Relaxed structures: InGa5P6

Shear strain was applied to InGa5P6 between [100] and [001]. The strain is the decrease of the right angle between them, in hundredths of a radian. Indices refer to the conventional cell of the ordered crystal (Cm). On the hexagonal axes of the simpler crystal in which Ga and In aren't told apart, [001] is of the type <0001> and [100] is of the type <10-10>. Only the atoms relaxed in the strained cells.

InGa5P6 (Cm), +1.2% shear strain between [100] and [001], relaxed in PBE (VASP):
12
Lattice="-0.0005 -0.0002 -3.9307 0.0384 6.4775 0.0003 10.2365 0.0608 -1.964" pbc="T T T"
Ga 2.335 0.023 -3.931
P 4.553 0.86 -3.93
Ga 4.567 3.276 -3.931
P 9.132 3.97 -3.93
P 2.304 4.09 -3.93
In 9.153 6.517 -3.928
Ga 5.629 0.036 -1.965
P 1.272 0.852 -1.965
P 7.817 0.915 -1.963
Ga 1.201 3.245 -1.965
Ga 7.945 3.28 -1.964
P 5.69 4.107 -1.965

InGa5P6 (Cm), +2.4% shear strain between [100] and [001], relaxed in PBE (VASP):
12
Lattice="-0.0005 -0.0002 -3.9307 0.0773 6.4775 0.0003 10.2365 0.1222 -1.964" pbc="T T T"
Ga 2.339 0.037 -3.931
P 4.556 0.888 -3.93
Ga 4.588 3.304 -3.931
P 9.152 4.024 -3.93
P 2.325 4.105 -3.93
In 9.197 6.571 -3.928
Ga 5.633 0.07 -1.965
P 1.276 0.859 -1.965
P 7.82 0.962 -1.963
Ga 1.222 3.253 -1.965
Ga 7.966 3.326 -1.964
P 5.711 4.141 -1.965

InGa5P6 (Cm), +3.6% shear strain between [100] and [001], relaxed in PBE (VASP):
12
Lattice="-0.0005 -0.0002 -3.9307 0.1161 6.4774 0.0003 10.2365 0.1837 -1.964" pbc="T T T"
Ga 2.343 0.051 -3.931
P 4.559 0.916 -3.93
Ga 4.609 3.332 -3.931
P 2.345 4.119 -3.93
P 9.171 4.077 -3.929
In 9.242 6.625 -3.928
Ga 5.637 0.104 -1.965
P 1.279 0.867 -1.965
P 7.824 1.008 -1.963
Ga 1.243 3.26 -1.965
Ga 7.987 3.372 -1.964
P 5.731 4.175 -1.965
